Triclinic C6H14N2Te10 from first principles

C6H14N2Te10 was modelled from C6H14N2O10 (P-1) by replacing O by Te.

The DFT code relaxed the cell in r2SCAN+D3(BJ), with the DFT code's soft PAW datasets, plane waves to 500 eV, Gaussian smearing of 0.02 eV. A copy was also relaxed with the hybrid HSE06+D3(BJ).

Computing times, on virtual CPUs of a shared AMD EPYC server
Method | k-points | One run
r2SCAN+D3(BJ) | 3×2×2 | 62 s on 2 CPUs
r2SCAN+D4 | 3×2×2 | 40 s on 1 CPU
DD-RSH-CAM+SOC | 2×1×1 | 2.3 min on 4 CPUs
HSE06+D3(BJ) | 3×2×2 | 1.7 min on 2 CPUs
One run is the wall time to compute the 32-atom cell from scratch, at fixed geometry with those k-points, plus any analysis of its bands, orbitals and charges, which differs between methods. One run of DD-RSH-CAM+SOC leaves out the run for its permittivity. Semilocal runs correct the energies, forces and stresses of HSE06+D3(BJ) for a coarse k-mesh, and a single run's time leaves them out.

An atom moved by 2.2 Å as the cell relaxed, so its bonds may not be those that it was built with. The cell's proportions changed by 80% as it relaxed. Spin-orbit coupling is left out of the properties listed below, though the crystal holds Te. The formation energy's elemental references include diamond-cubic C. HSE06+D3(BJ): In tests on layered crystals, this functional made a layer's own lattice about 1% too small, and put the layers about 3% too close. The HSE06+D3(BJ) k-mesh is coarse, which can put its gap about 0.05 eV off.

Triclinic, P-1 (No. 2), with a = 5.958 Å, b = 9.212 Å, c = 11.401 Å, α = 70.2°, β = 77.3°, γ = 76.7°
H 2i (0.326, 0.925, 0.2261), 2i (0.402, 0.136, 0.6357), 2i (0.200, 0.136, 0.0471), 2i (0.277, 0.187, 0.2874), 2i (0.284, 0.851, 0.0497), 2i (0.719, 0.098, 0.3874), 2i (0.606, 0.345, 0.4181)
C 2i (0.549, 0.046, 0.8607), 2i (0.382, 0.121, 0.0602), 2i (0.465, 0.835, 0.0677)
N 2i (0.536, 0.673, 0.1357)
Te 2i (0.227, 0.091, 0.7823), 2i (0.383, 0.301, 0.1462), 2i (0.102, 0.397, 0.8206), 2i (0.304, 0.585, 0.2949), 2i (0.764, 0.175, 0.4925)

At 0 K, rVV10 in a DFT program finds no imaginary vibration at the zone centre. In r2SCAN+D3(BJ) it is unstable against its elements.

Property | Method and value
Band gap (eV) | r2SCAN+D3(BJ) gives 1.04, HSE06+D3(BJ) gives 1.53
Formation energy (eV/atom) | r2SCAN+D3(BJ) gives 0.249, HSE06+D3(BJ) gives 0.283
Volume per atom (Å³) | r2SCAN+D3(BJ) gives 17.69, HSE06+D3(BJ) gives 16.62
Bulk modulus (GPa) | r2SCAN+D3(BJ) gives 13, HSE06+D3(BJ) gives 16

In r2SCAN+D3(BJ) the gap is indirect; the valence edge is mainly Te p and N p; the conduction edge is mainly Te p.